Relaxed structures: Sc2InN3

In Sc2InN3, every In atom was replaced by Al, Ga or Y. Each began in the structure of Sc2InN3, and the atoms and the lattice relaxed within its symmetry.

Sc2InN3 (Cmcm), relaxed in r2SCAN:
{"group": "Cmcm", "cell": {"a": 4.562, "b": 13.657, "c": 4.551}, "sites": [["In", "4c", 0, 0.0847, 0.25], ["N", "4c", 0, 0.0868, 0.75], ["N", "4c", 0, 0.2564, 0.25], ["N", "4c", 0, 0.4172, 0.75], ["Sc", "4c", 0, 0.2499, 0.75], ["Sc", "4c", 0, 0.417, 0.25]]}

Sc2InN3 (Cmcm), relaxed in PBEsol:
{"group": "Cmcm", "cell": {"a": 4.54, "b": 13.59, "c": 4.527}, "sites": [["In", "4c", 0, 0.0849, 0.25], ["N", "4c", 0, 0.0873, 0.75], ["N", "4c", 0, 0.2571, 0.25], ["N", "4c", 0, 0.4173, 0.75], ["Sc", "4c", 0, 0.25, 0.75], ["Sc", "4c", 0, 0.4171, 0.25]]}

Sc2InN3 (Cmcm), relaxed in HISS+SOC:
{"group": "Cmcm", "cell": {"a": 4.53, "b": 13.572, "c": 4.523}, "sites": [["In", "4c", 0, 0.0846, 0.25], ["N", "4c", 0, 0.0864, 0.75], ["N", "4c", 0, 0.2558, 0.25], ["N", "4c", 0, 0.4172, 0.75], ["Sc", "4c", 0, 0.2499, 0.75], ["Sc", "4c", 0, 0.4171, 0.25]]}

Sc2AlN3 (Cmcm), relaxed in r2SCAN:
{"group": "Cmcm", "cell": {"a": 4.424, "b": 12.897, "c": 4.401}, "sites": [["Al", "4c", 0, 0.0811, 0.25], ["N", "4c", 0, 0.0745, 0.75], ["N", "4c", 0, 0.2411, 0.25], ["N", "4c", 0, 0.4159, 0.75], ["Sc", "4c", 0, 0.2479, 0.75], ["Sc", "4c", 0, 0.4184, 0.25]]}

Sc2AlN3 (Cmcm), relaxed in PBEsol:
{"group": "Cmcm", "cell": {"a": 4.401, "b": 12.861, "c": 4.377}, "sites": [["Al", "4c", 0, 0.0814, 0.25], ["N", "4c", 0, 0.0752, 0.75], ["N", "4c", 0, 0.2424, 0.25], ["N", "4c", 0, 0.4159, 0.75], ["Sc", "4c", 0, 0.2479, 0.75], ["Sc", "4c", 0, 0.4182, 0.25]]}

Sc2AlN3 (Cmcm), relaxed in HSE06:
{"group": "Cmcm", "cell": {"a": 4.411, "b": 12.878, "c": 4.391}, "sites": [["Al", "4c", 0, 0.081, 0.25], ["N", "4c", 0, 0.0748, 0.75], ["N", "4c", 0, 0.2416, 0.25], ["N", "4c", 0, 0.4159, 0.75], ["Sc", "4c", 0, 0.2481, 0.75], ["Sc", "4c", 0, 0.4186, 0.25]]}

Sc2AlN3 (Cmcm), relaxed in HISS+SOC:
{"group": "Cmcm", "cell": {"a": 4.398, "b": 12.842, "c": 4.381}, "sites": [["Al", "4c", 0, 0.0809, 0.25], ["N", "4c", 0, 0.0747, 0.75], ["N", "4c", 0, 0.2413, 0.25], ["N", "4c", 0, 0.4159, 0.75], ["Sc", "4c", 0, 0.2481, 0.75], ["Sc", "4c", 0, 0.4186, 0.25]]}

Sc2GaN3 (Cmcm), relaxed in r2SCAN:
{"group": "Cmcm", "cell": {"a": 4.476, "b": 13.036, "c": 4.448}, "sites": [["Ga", "4c", 0, 0.0821, 0.25], ["N", "4c", 0, 0.0769, 0.75], ["N", "4c", 0, 0.2472, 0.25], ["N", "4c", 0, 0.4156, 0.75], ["Sc", "4c", 0, 0.2487, 0.75], ["Sc", "4c", 0, 0.4189, 0.25]]}

Sc2GaN3 (Cmcm), relaxed in PBEsol:
{"group": "Cmcm", "cell": {"a": 4.453, "b": 12.996, "c": 4.423}, "sites": [["Ga", "4c", 0, 0.0824, 0.25], ["N", "4c", 0, 0.0775, 0.75], ["N", "4c", 0, 0.2484, 0.25], ["N", "4c", 0, 0.4156, 0.75], ["Sc", "4c", 0, 0.2486, 0.75], ["Sc", "4c", 0, 0.4187, 0.25]]}

Sc2GaN3 (Cmcm), relaxed in HSE06:
{"group": "Cmcm", "cell": {"a": 4.461, "b": 13.019, "c": 4.437}, "sites": [["Ga", "4c", 0, 0.082, 0.25], ["N", "4c", 0, 0.0772, 0.75], ["N", "4c", 0, 0.2473, 0.25], ["N", "4c", 0, 0.4157, 0.75], ["Sc", "4c", 0, 0.2488, 0.75], ["Sc", "4c", 0, 0.4189, 0.25]]}

Sc2GaN3 (Cmcm), relaxed in HISS+SOC:
{"group": "Cmcm", "cell": {"a": 4.446, "b": 12.957, "c": 4.425}, "sites": [["Ga", "4c", 0, 0.0819, 0.25], ["N", "4c", 0, 0.0767, 0.75], ["N", "4c", 0, 0.2464, 0.25], ["N", "4c", 0, 0.4157, 0.75], ["Sc", "4c", 0, 0.2487, 0.75], ["Sc", "4c", 0, 0.419, 0.25]]}

Sc2YN3 (Cmcm), relaxed in r2SCAN:
{"group": "Cmcm", "cell": {"a": 4.659, "b": 13.872, "c": 4.658}, "sites": [["N", "4c", 0, 0.0903, 0.75], ["N", "4c", 0, 0.2557, 0.25], ["N", "4c", 0, 0.4167, 0.75], ["Sc", "4c", 0, 0.25, 0.75], ["Sc", "4c", 0, 0.414, 0.25], ["Y", "4c", 0, 0.0853, 0.25]]}

Sc2YN3 (Cmcm), relaxed in PBEsol:
{"group": "Cmcm", "cell": {"a": 4.623, "b": 13.775, "c": 4.623}, "sites": [["N", "4c", 0, 0.0902, 0.75], ["N", "4c", 0, 0.2555, 0.25], ["N", "4c", 0, 0.417, 0.75], ["Sc", "4c", 0, 0.2501, 0.75], ["Sc", "4c", 0, 0.4143, 0.25], ["Y", "4c", 0, 0.0853, 0.25]]}

Sc2YN3 (Cmcm), relaxed in HSE06:
{"group": "Cmcm", "cell": {"a": 4.648, "b": 13.832, "c": 4.648}, "sites": [["N", "4c", 0, 0.0902, 0.75], ["N", "4c", 0, 0.2557, 0.25], ["N", "4c", 0, 0.4166, 0.75], ["Sc", "4c", 0, 0.2501, 0.75], ["Sc", "4c", 0, 0.414, 0.25], ["Y", "4c", 0, 0.0853, 0.25]]}

Sc2YN3 (Cmcm), relaxed in HISS+SOC:
{"group": "Cmcm", "cell": {"a": 4.642, "b": 13.807, "c": 4.641}, "sites": [["N", "4c", 0, 0.0902, 0.75], ["N", "4c", 0, 0.2558, 0.25], ["N", "4c", 0, "5/12", 0.75], ["Sc", "4c", 0, 0.2501, 0.75], ["Sc", "4c", 0, 0.414, 0.25], ["Y", "4c", 0, 0.0852, 0.25]]}

Sc2YN3 (Cmcm), held on the lattice of Sc2InN3, relaxed in r2SCAN:
{"group": "Cmcm", "cell": {"a": 4.562, "b": 13.658, "c": 4.551}, "sites": [["N", "4c", 0, 0.0904, 0.75], ["N", "4c", 0, 0.2557, 0.25], ["N", "4c", 0, 0.4176, 0.75], ["Sc", "4c", 0, 0.2503, 0.75], ["Sc", "4c", 0, 0.4147, 0.25], ["Y", "4c", 0, 0.0851, 0.25]]}

Sc2YN3 (Cmcm), held on the lattice of Sc2InN3, relaxed in PBEsol:
{"group": "Cmcm", "cell": {"a": 4.54, "b": 13.59, "c": 4.527}, "sites": [["N", "4c", 0, 0.0903, 0.75], ["N", "4c", 0, 0.2554, 0.25], ["N", "4c", 0, 0.4177, 0.75], ["Sc", "4c", 0, 0.2504, 0.75], ["Sc", "4c", 0, 0.4148, 0.25], ["Y", "4c", 0, 0.0851, 0.25]]}

Sc2YN3 (Cmcm), held on the lattice of Sc2InN3, relaxed in HSE06:
{"group": "Cmcm", "cell": {"a": 4.549, "b": 13.621, "c": 4.54}, "sites": [["N", "4c", 0, 0.0902, 0.75], ["N", "4c", 0, 0.2557, 0.25], ["N", "4c", 0, 0.4173, 0.75], ["Sc", "4c", 0, 0.2503, 0.75], ["Sc", "4c", 0, 0.4147, 0.25], ["Y", "4c", 0, 0.085, 0.25]]}

Sc2YN3 (Cmcm), held on the lattice of Sc2InN3, relaxed in HISS+SOC:
{"group": "Cmcm", "cell": {"a": 4.53, "b": 13.572, "c": 4.523}, "sites": [["N", "4c", 0, 0.0902, 0.75], ["N", "4c", 0, 0.2558, 0.25], ["N", "4c", 0, 0.4173, 0.75], ["Sc", "4c", 0, 0.2504, 0.75], ["Sc", "4c", 0, 0.4147, 0.25], ["Y", "4c", 0, 0.085, 0.25]]}
